Relaxed structures: Hf2Se3Te

In Hf2Se3Te, one Te atom in 4 was replaced by Sb, I or Bi. All runs used one cell of 24 atoms, in which the atoms and the lattice relaxed.

Hf2Se3Te (started in C2/m), relaxed in HSE06+D3(BJ):
{"group": "P-1", "cell": {"a": 3.743, "b": 6.488, "c": 12.887, "alpha": 104.33, "beta": 98.34, "gamma": 90.0}, "sites": [["Hf", "1a", 0, 0, 0], ["Hf", "1e", 0.5, 0.5, 0], ["Hf", "2i", 0.2514, 0.2503, 0.5019], ["Se", "2i", 0.1866, 0.8572, 0.3729], ["Se", "2i", 0.3124, 0.6475, 0.6247], ["Se", "2i", 0.4376, 0.1059, 0.875], ["Te", "2i", 0.0742, 0.4067, 0.1486]]}

Sb substituting for Te in Hf2Se3Te (C2/m), 1 in 4, relaxed in r2SCAN+D3(BJ):
24
Lattice="-0.0021 -7.5218 -0.0004 -1.6213 3.7608 6.3693 -11.6761 1.877 -6.358" pbc="T T T"
Se -10.458 -3.774 -4.91
Se -10.457 0.008 -4.91
Se -7.472 -5.648 -3.045
Se -7.47 -1.879 -3.046
Te -10.959 -1.883 -1.65
Te -10.981 1.878 -1.667
Hf -6.258 -3.763 -1.594
Hf -6.239 -0.002 -1.59
Se -5.015 -1.892 -0.149
Se -5.014 1.885 -0.149
Hf -0.017 -3.76 0.027
Se -8.273 -3.764 0.164
Se -8.265 -0.002 0.161
Hf -7.038 -1.883 1.604
Hf -7.035 1.878 1.604
Sb -2.389 -3.76 1.658
Te -2.343 0.001 1.661
Se -5.818 -0.003 3.059
Se -5.808 3.758 3.053
Hf -0.817 -5.622 3.177
Hf -0.817 -1.898 3.177
Se -2.84 -1.884 4.924
Se -2.839 1.886 4.924
Hf -1.622 -3.76 6.363

Sb substituting for Te in Hf2Se3Te (C2/m), 1 in 4, relaxed in rVV10 (doubtful: it relaxed to a cell whose proportions differ from the given one's by over 8%):
24
Lattice="-0.0031 -7.6126 -0.0006 -1.6375 3.8062 6.4392 -11.6448 1.8979 -6.389" pbc="T T T"
Se -10.395 -3.821 -4.923
Se -10.394 0.006 -4.922
Se -7.492 -5.719 -3.063
Se -7.49 -1.901 -3.065
Hf -6.254 -3.809 -1.596
Te -10.91 -1.907 -1.629
Hf -6.227 -0.003 -1.589
Te -10.933 1.898 -1.645
Se -4.979 -1.918 -0.129
Se -4.978 1.909 -0.13
Hf -0.017 -3.805 0.03
Hf -13.281 -1.908 0.045
Se -8.3 -3.81 0.184
Se -8.289 -0.003 0.179
Hf -7.038 -1.907 1.641
Hf -7.034 1.899 1.642
Sb -2.427 -3.805 1.674
Te -2.372 0.002 1.68
Se -5.79 -0.005 3.116
Se -5.775 3.802 3.107
Hf -0.823 -5.689 3.212
Hf -0.823 -1.922 3.212
Se -2.882 -1.906 4.975
Se -2.88 1.909 4.975

Sb substituting for Te in Hf2Se3Te (C2/m), 1 in 4, relaxed in HSE06+D3(BJ):
24
Lattice="-0.0025 -7.406 -0.0005 -1.5962 3.7029 6.2723 -11.172 1.8473 -6.1783" pbc="T T T"
Se -9.925 -3.717 -4.743
Se -9.925 0.007 -4.743
Se -7.237 -5.565 -2.971
Se -7.234 -1.847 -2.973
Te -10.464 1.848 -1.552
Hf -6.009 -3.706 -1.531
Te -10.441 -1.854 -1.537
Hf -5.98 -0.003 -1.525
Se -4.735 -1.87 -0.096
Se -4.733 1.861 -0.097
Hf -0.017 -3.702 0.023
Se -8.024 -3.706 0.2
Se -8.011 -0.002 0.193
Sb -2.385 -3.702 1.624
Hf -6.763 -1.855 1.624
Te -2.333 0.001 1.628
Hf -6.759 1.848 1.625
Hf -0.804 -5.536 3.128
Hf -0.804 -1.868 3.128
Se -5.526 -0.004 3.072
Se -5.508 3.7 3.061
Se -2.845 -1.854 4.838
Se -2.843 1.857 4.837
Hf -1.599 -3.702 6.266

I substituting for Te in Hf2Se3Te (C2/m), 1 in 4, relaxed in r2SCAN+D3(BJ):
24
Lattice="0.0002 -7.5777 0.0001 -1.6333 3.7888 6.3591 -11.706 1.8947 -6.3366" pbc="T T T"
Hf -11.703 1.895 -6.331
Se -10.518 -3.773 -4.886
Se -10.518 -0.015 -4.886
Hf -12.499 0.046 -3.122
Hf -12.499 3.744 -3.122
Se -7.498 -5.683 -3.041
Se -7.499 -1.894 -3.04
Hf -6.283 -3.788 -1.591
Te -11.017 -1.894 -1.65
Hf -6.287 -0.001 -1.591
Te -10.958 1.895 -1.623
Se -5.052 -1.892 -0.153
Se -5.053 1.892 -0.154
Hf -13.278 1.895 -0.034
Se -8.301 -3.788 0.167
Se -8.303 -0.001 0.167
Hf -7.071 -1.893 1.604
Hf -7.073 1.893 1.604
I -2.36 -3.789 1.662
Te -2.325 0 1.676
Se -5.856 0 3.055
Se -5.857 3.789 3.057
Se -2.837 -1.885 4.914
Se -2.837 1.885 4.914

I substituting for Te in Hf2Se3Te (C2/m), 1 in 4, relaxed in rVV10 (doubtful: it relaxed to a cell whose proportions differ from the given one's by over 8%):
24
Lattice="0.0008 -7.6673 0.0002 -1.6542 3.8337 6.4294 -11.6751 1.9181 -6.3609" pbc="T T T"
Hf -11.672 1.918 -6.355
Se -10.46 -3.816 -4.891
Se -10.461 -0.015 -4.891
Se -7.515 -5.749 -3.059
Se -7.517 -1.917 -3.058
Hf -12.479 0.051 -3.11
Hf -12.48 3.785 -3.11
Hf -6.276 -3.832 -1.585
Te -10.972 -1.915 -1.623
Hf -6.284 0 -1.586
Te -10.91 1.918 -1.593
Se -5.016 -1.912 -0.132
Se -5.018 1.913 -0.132
Hf -13.266 1.918 0.005
Se -8.325 -3.831 0.194
Se -8.327 -0.001 0.194
Hf -7.063 -1.915 1.648
Hf -7.066 1.916 1.648
I -2.394 -3.834 1.679
Te -2.363 0 1.688
Se -5.825 0.001 3.121
Se -5.829 3.834 3.124
Se -2.887 -1.908 4.963
Se -2.887 1.908 4.963

I substituting for Te in Hf2Se3Te (C2/m), 1 in 4, relaxed in HSE06+D3(BJ):
24
Lattice="0.0004 -7.4651 0.0001 -1.6099 3.7326 6.2609 -11.2215 1.8669 -6.1577" pbc="T T T"
Hf -11.218 1.867 -6.153
Se -9.999 -3.718 -4.72
Se -10 -0.013 -4.72
Se -7.276 -5.598 -2.973
Se -7.277 -1.867 -2.971
Hf -12.003 0.041 -2.996
Hf -12.003 3.693 -2.996
Hf -6.044 -3.731 -1.528
Te -10.513 -1.866 -1.535
Hf -6.052 0 -1.529
Te -10.46 1.867 -1.512
Se -4.786 -1.86 -0.109
Se -4.789 1.861 -0.109
Hf -12.774 1.867 0.052
Se -8.061 -3.73 0.204
Se -8.064 -0.002 0.204
I -2.339 -3.733 1.629
Hf -6.802 -1.865 1.624
Te -2.318 0 1.64
Hf -6.806 1.865 1.625
Se -5.571 0.001 3.068
Se -5.576 3.733 3.073
Se -2.842 -1.857 4.827
Se -2.842 1.857 4.827

Bi substituting for Te in Hf2Se3Te (C2/m), 1 in 4, relaxed in r2SCAN+D3(BJ):
24
Lattice="-0.0009 -7.5208 0 -1.6201 3.7602 6.3673 -11.7729 1.8789 -6.3841" pbc="T T T"
Hf -11.742 -1.881 -6.355
Se -10.532 -3.774 -4.93
Se -10.531 0.012 -4.93
Hf -12.548 -3.752 -3.189
Hf -12.547 -0.01 -3.189
Se -7.536 -5.644 -3.064
Se -7.536 -1.878 -3.064
Te -11.033 -1.881 -1.669
Te -11.044 1.879 -1.686
Hf -6.319 -3.761 -1.613
Hf -6.305 -0.001 -1.609
Se -5.078 -1.886 -0.169
Se -5.078 1.884 -0.169
Hf -13.377 -1.882 -0.02
Se -8.333 -3.761 0.146
Se -8.331 -0.001 0.143
Bi -2.488 -3.761 1.629
Hf -7.102 -1.88 1.586
Hf -7.101 1.878 1.586
Te -2.329 0 1.666
Se -5.876 -0.001 3.04
Se -5.873 3.759 3.035
Se -2.816 -1.882 4.928
Se -2.816 1.882 4.928

Bi substituting for Te in Hf2Se3Te (C2/m), 1 in 4, relaxed in rVV10 (doubtful: it relaxed to a cell whose proportions differ from the given one's by over 8%):
24
Lattice="-0.0014 -7.6075 -0.0001 -1.6351 3.8035 6.4319 -11.7498 1.8995 -6.4146" pbc="T T T"
Hf -11.711 -1.904 -6.384
Se -10.477 -3.818 -4.942
Se -10.476 0.01 -4.942
Hf -12.529 -3.799 -3.186
Hf -12.528 -0.009 -3.187
Se -7.561 -5.712 -3.084
Se -7.562 -1.899 -3.084
Te -10.997 1.9 -1.665
Hf -6.318 -3.805 -1.615
Te -10.99 -1.904 -1.65
Hf -6.297 -0.001 -1.609
Se -5.044 -1.911 -0.152
Se -5.044 1.907 -0.152
Hf -13.369 -1.904 0.013
Se -8.363 -3.805 0.163
Se -8.359 -0.002 0.159
Bi -2.533 -3.804 1.64
Hf -7.104 -1.901 1.62
Hf -7.102 1.897 1.621
Te -2.362 0.001 1.684
Se -5.846 -0.002 3.094
Se -5.842 3.802 3.087
Se -2.862 -1.902 4.974
Se -2.861 1.903 4.974

Bi substituting for Te in Hf2Se3Te (C2/m), 1 in 4, relaxed in HSE06+D3(BJ):
24
Lattice="-0.0013 -7.4044 0.0001 -1.5961 3.7018 6.2701 -11.2798 1.8492 -6.2054" pbc="T T T"
Hf -11.247 -1.852 -6.182
Se -10.008 -3.717 -4.766
Se -10.008 0.012 -4.765
Hf -12.043 -3.696 -3.062
Hf -12.043 -0.01 -3.063
Se -7.309 -5.559 -2.993
Se -7.31 -1.849 -2.993
Te -10.526 -1.852 -1.556
Te -10.534 1.85 -1.574
Hf -6.077 -3.704 -1.549
Hf -6.062 -0.001 -1.545
Se -4.807 -1.859 -0.12
Se -4.807 1.855 -0.12
Hf -12.861 -1.853 0.06
Se -8.089 -3.704 0.184
Se -8.086 -0.002 0.18
Bi -2.471 -3.702 1.595
Hf -6.831 -1.851 1.608
Te -2.323 0.001 1.633
Hf -6.831 1.847 1.608
Se -5.587 -0.002 3.056
Se -5.583 3.7 3.051
Se -2.823 -1.85 4.839
Se -2.822 1.851 4.839
